Computed properties of Ni2AuSn (P4/mmm)

Ni2AuSn was built from Ni2AuSn (Fm-3m; itself made from Ni2CuSn by substitution) by rearranging the Sn and Au atoms into a pattern of space group P4/mmm.

Method
Our DFT code relaxed the cell in PBE, with our DFT code's soft PAW datasets, plane waves to 420 eV, Gaussian smearing of 0.1 eV. A copy was also relaxed with the machine-learned potential PET-OMat-S, r2SCAN (our DFT code) and LDA (VASP).

Computing times, on virtual CPUs of a shared Intel Xeon (Granite Rapids) server
Method | k-points | One run
PBE (our DFT code) | 9×9×11 | 34 s on 1 CPU
LDA (VASP) | 9×9×11 | not given
r2SCAN (our DFT code) | 9×9×11 | 73 s on 1 CPU
PET-OMat-S | n/a | under 1 s on 1 CPU
One run is the wall time to compute the 4-atom cell from scratch, at fixed geometry with those k-points, plus any analysis of its bands, orbitals and charges, which differs between methods.

The density of states is a broadened average over interpolated bands, and can be 20% or more from the value at the Fermi level itself. The properties listed below are for a state with no moment on Ni. The Fermi velocity is from interpolated bands, which at times puts it 10 to 20% too low.

Structure
The crystal is tetragonal (P4/mmm). Its primitive cell in POSCAR format:
Ni2AuSn
1.0
-4.135 0 0
0 -4.135 0
0 0 3.4987
Ni Sn Au
2 1 1
Direct
0.5 0 0.5
0 0.5 0.5
0 0 0
0.5 0.5 0

Properties
Property | PBE | PET-OMat-S | r2SCAN | LDA
Formation energy (eV/atom) | −0.090 | −0.106 | −0.042 | −0.159
Volume per atom (Å³) | 14.96 | 14.84 | 14.45 | 13.90
Bulk modulus (GPa) | 147 | 145 | n/a | n/a
Density of states at E_F (states/eV per atom) | 0.63 | n/a | 0.56 | 0.54
Shear modulus (GPa) | 41 | 42 | n/a | n/a
Debye temperature from elasticity (K) | 251 | 255 | n/a | n/a
Highest phonon at Γ (cm⁻¹) | 201 | 207 | n/a | n/a
Mean Fermi velocity (10⁵ m/s) | 3.6 | n/a | 4.1 | 4.1

It has no band gap in PBE, and the states at the Fermi level are mainly Ni d.

Stability
At 0 K, PBE finds no imaginary vibration at the zone centre, though PET-OMat-S finds a vibration that is very soft or unstable.